Computed properties of K2SnHfTe3Se (Pm)

K2SnHfTe3Se was modelled from K2SnHfSe4 (P2/m) by replacing 75% of the Se by Te in an ordered pattern.

Structure relaxed by r2SCAN in our DFT code. Also run on that structure: the hybrid HSE06 (PySCF). Relaxed separately: PBEsol (our DFT code).

Computing times, on virtual CPUs of a shared Intel Xeon server
Method | k-points | One run
r2SCAN (our DFT code) | 4×6×3 | 3.5 min on 1 CPU
PBEsol (our DFT code) | 4×6×3 | 2 min on 1 CPU
mBEEF (VASP) | 4×6×3 | not given
mBJ (VASP) | 4×6×3 | not given
HSE06 (PySCF) | 2×3×2 | not given
One run is the wall time to compute the 8-atom cell from scratch, at fixed geometry with those k-points, plus any analysis of its bands, orbitals and charges, which differs between methods.

Spin-orbit coupling is left out of the properties listed below, though the crystal holds Te.

data_K2SnHfTe3Se
_symmetry_space_group_name_H-M 'Pm'
_symmetry_Int_Tables_number 6
_cell_length_a 7.756
_cell_length_b 4.271
_cell_length_c 8.274
_cell_angle_alpha 90
_cell_angle_beta 105.64
_cell_angle_gamma 90
loop_
_atom_site_label
_atom_site_fract_x
_atom_site_fract_y
_atom_site_fract_z
K1 0.0119 0 0
K2 0.4862 0.5 0.9822
Se1 0.196 0 0.6823
Te1 0.7831 0 0.3038
Te2 0.2486 0.5 0.2974
Te3 0.7644 0.5 0.7175
Sn1 0.5016 0 0.5012
Hf1 0.0083 0.5 0.5155

At 0 K, r2SCAN finds no imaginary vibration at the zone centre. Its r2SCAN energy of mixing from K2SnHfSe4 and K2SnHfTe4 in the P2/m structure is +10 meV/atom.

Property | Method and value
Band gap (eV) | r2SCAN gives 0.36, HSE06 gives 0.70, PBEsol gives 0.10
Formation energy (eV/atom) | r2SCAN gives −1.030, PBEsol gives −0.867
Volume per atom (Å³) | r2SCAN gives 32.99, PBEsol gives 31.86
Bulk modulus (GPa) | PBEsol gives 31
Harmonic-mean hole mass (m_e) | r2SCAN gives 0.28
Shear modulus (GPa) | PBEsol gives 19

In r2SCAN the gap is indirect; the valence edge is mainly Te p and Sn s; the conduction edge is mainly Hf d.